Crystal record: La2ScNi9 (R-3m)

This crystal was built from La2YNi9 (R-3m) by replacing Y by Sc.

How was it computed?
The geometry is from r2SCAN (VASP, 500 eV cutoff) under symmetry constraints. Single-point runs followed with SOGGA (VASP). Values from PBEsol (VASP) and the machine-learned potential SevenNet-0 follow a separate relaxation.

Computing times, on virtual CPUs of a shared Intel Xeon server
Method | k-points | One run
r2SCAN (VASP) | 7×7×7 | 3.5 min on 16 CPUs
PBEsol (VASP) | 7×7×7 | 76 s on 16 CPUs
SOGGA (VASP) | 7×7×7 | 7.2 min on 2 CPUs
SevenNet-0 | n/a | under 1 s on 1 CPU
One run is the wall time to compute the 12-atom cell from scratch, at fixed geometry with those k-points, plus any analysis of its bands, orbitals and charges, which differs between methods.

The properties listed below are for a state with no moment on Ni. SOGGA is a GGA for solids, which keeps the gradient expansion to second order. The density of states is a broadened average over interpolated bands, and can be 20% or more from the value at the Fermi level itself. The k-mesh alone can make changes of about 3% in the density of states, so its trend here is hardly resolved.

Where are the atoms?
data_La2ScNi9
_symmetry_space_group_name_H-M 'R-3m'
_symmetry_Int_Tables_number 166
_cell_length_a 4.877
_cell_length_b 4.877
_cell_length_c 25.049
_cell_angle_alpha 90
_cell_angle_beta 90
_cell_angle_gamma 120
loop_
_atom_site_label
_atom_site_fract_x
_atom_site_fract_y
_atom_site_fract_z
Ni1 0 0 0.5
Ni2 0 0 0.3327
Ni3 0.0012 0.5006 0.0778
Sc1 0 0 0
La1 0 0 0.136

What does the calculation predict?
Formation energy (eV/atom): r2SCAN gives −0.275, PBEsol gives −0.322, SevenNet-0 gives −0.330
Volume per atom (Å³): r2SCAN gives 14.33, PBEsol gives 14.01, SevenNet-0 gives 14.56
Bulk modulus (GPa): SevenNet-0 gives 127
Density of states within 0.4 eV of E_F (states/eV per atom): r2SCAN gives 0.93, PBEsol gives 0.97, SOGGA gives 1.01

It has no band gap in r2SCAN, and the states at the Fermi level are mainly Ni d.

What is known of its stability?
At 0 K, SevenNet-0 finds no imaginary vibration in a supercell of 48 atoms.